Relaxed structures: La2Ru2Al

In La2Ru2Al, a fraction x of the Al atoms was replaced by Ga. Every composition used one cell of 10 atoms with 2 of these sites, and the atoms and the lattice relaxed.

La2Ru2Al (C2/c), relaxed in PBEsol (our DFT code):
{"group": "C2/c", "cell": {"a": 10.117, "b": 5.688, "c": 7.864, "beta": 109.49}, "sites": [["Al", "4e", 0, 0.4091, 0.75], ["La", "8f", 0.15, 0.1381, 0.1517], ["Ru", "8f", 0.1354, 0.3441, 0.5301]]}

La2Ru2Al (C2/c), relaxed in r2SCAN+SOC (our DFT code):
{"group": "C2/c", "cell": {"a": 10.198, "b": 5.947, "c": 7.851, "beta": 110.88}, "sites": [["Al", "4e", 0, 0.4174, 0.25], ["La", "8f", 0.1523, 0.1378, 0.6594], ["Ru", "8f", 0.1362, 0.3431, 0.0328]]}

La2Ru2Al (C2/c), relaxed in TM (VASP):
{"group": "C2/c", "cell": {"a": 10.152, "b": 5.667, "c": 7.884, "beta": 107.51}, "sites": [["Al", "4e", 0, 0.4011, 0.75], ["La", "8f", 0.1478, 0.1412, 0.1469], ["Ru", "8f", 0.135, 0.3489, 0.5242]]}

La2Ru2Al (C2/c), relaxed in HSE06 (our DFT code):
{"group": "C2/c", "cell": {"a": 10.189, "b": 5.925, "c": 7.83, "beta": 111.24}, "sites": [["Al", "4e", 0, 0.4195, 0.25], ["La", "8f", 0.1531, 0.1367, 0.6603], ["Ru", "8f", 0.1358, 0.3428, 0.0346]]}

La4Ru4AlGa (C2), relaxed in r2SCAN+SOC (our DFT code):
{"group": "C2", "cell": {"a": 10.153, "b": 5.921, "c": 7.885, "beta": 110.86}, "sites": [["Al", "2a", 0, 0.4139, 0], ["Ga", "2b", 0, 0.5898, 0.5], ["La", "4c", 0.1507, 0.8581, 0.9059], ["La", "4c", 0.1518, 0.1417, 0.41], ["Ru", "4c", 0.1347, 0.3419, 0.783], ["Ru", "4c", 0.1387, 0.6565, 0.2814]]}

La4Ru4AlGa (C2), relaxed in TM (VASP):
{"group": "C2", "cell": {"a": 10.099, "b": 5.641, "c": 7.929, "beta": 107.41}, "sites": [["Al", "2b", 0, 0.3991, 0.5], ["Ga", "2a", 0, 0.6019, 0], ["La", "4c", 0.1464, 0.8564, 0.3927], ["La", "4c", 0.1476, 0.1443, 0.8978], ["Ru", "4c", 0.1347, 0.3476, 0.2751], ["Ru", "4c", 0.1366, 0.6512, 0.7727]]}

La4Ru4AlGa (C2), relaxed in HSE06 (our DFT code):
{"group": "C2", "cell": {"a": 10.155, "b": 5.91, "c": 7.866, "beta": 111.34}, "sites": [["Al", "2a", 0, 0.4167, 0], ["Ga", "2b", 0, 0.5867, 0.5], ["La", "4c", 0.1519, 0.8597, 0.9081], ["La", "4c", 0.1529, 0.1403, 0.4109], ["Ru", "4c", 0.1348, 0.3414, 0.7856], ["Ru", "4c", 0.1386, 0.6569, 0.2834]]}

La2Ru2Ga (C2/c), relaxed in PBEsol (our DFT code):
{"group": "C2/c", "cell": {"a": 10.022, "b": 5.57, "c": 7.971, "beta": 108.43}, "sites": [["Ga", "4e", 0, 0.3959, 0.75], ["La", "8f", 0.1474, 0.1464, 0.1456], ["Ru", "8f", 0.1361, 0.3442, 0.5277]]}

La2Ru2Ga (C2/c), relaxed in TM (VASP):
{"group": "C2/c", "cell": {"a": 10.027, "b": 5.605, "c": 7.988, "beta": 106.94}, "sites": [["Ga", "4e", 0, 0.3845, 0.75], ["La", "8f", 0.1457, 0.1497, 0.1446], ["Ru", "8f", 0.136, 0.3488, 0.5216]]}

La2Ru2Ga (C2/c), relaxed in HSE06 (our DFT code):
{"group": "C2/c", "cell": {"a": 10.119, "b": 5.897, "c": 7.897, "beta": 111.34}, "sites": [["Ga", "4e", 0, 0.4101, 0.25], ["La", "8f", 0.1516, 0.144, 0.6585], ["Ru", "8f", 0.1377, 0.3417, 0.0341]]}
